Computed properties of Nb4Al3 (I4/mmm)

Nb4Al3 was modelled from V4Al3 (I4/mmm) by replacing V by Nb.

How was it computed?
r2SCAN: meta-GGA DFT (VASP), gave the structure
PBEsol: plane-wave DFT (VASP), relaxed for itself
PET-OMAD-S: machine-learned potential, relaxed for itself

Computing times, on virtual CPUs of a shared Intel Xeon server
Method | k-points | One run
r2SCAN (VASP) | 12×12×12 | 3.9 min on 4 CPUs
PBEsol (VASP) | 12×12×12 | 2.9 min on 2 CPUs
PET-OMAD-S | n/a | under 1 s on 1 CPU
One run is the wall time to compute the 7-atom cell from scratch, at fixed geometry with those k-points, plus any analysis of its bands, orbitals and charges, which differs between methods.

The density of states is a broadened average over interpolated bands, and can be 20% or more from the value at the Fermi level itself.

What does the calculation predict?
Property | Method and value
Formation energy (eV/atom) | r2SCAN gives −0.194, PBEsol gives −0.159, PET-OMAD-S gives −0.140
Volume per atom (Å³) | r2SCAN gives 17.38, PBEsol gives 17.06, PET-OMAD-S gives 17.08
Bulk modulus (GPa) | PET-OMAD-S gives 129
Density of states at E_F (states/eV per atom) | r2SCAN gives 0.84, PBEsol gives 0.96

It has no band gap in r2SCAN, and the states at the Fermi level are mainly Nb d.

What is known of its stability?
At 0 K, PET-OMAD-S finds no imaginary vibration in a supercell of 28 atoms.

Where are the atoms?
The crystal is tetragonal, I4/mmm (No. 139), with a = 3.431 Å, c = 20.680 Å. Its sites are Al 2a (0, 0, 0), 4e (0, 0, 0.2849); Nb 4e (0, 0, 0.1408), 4e (0, 0, 0.4236).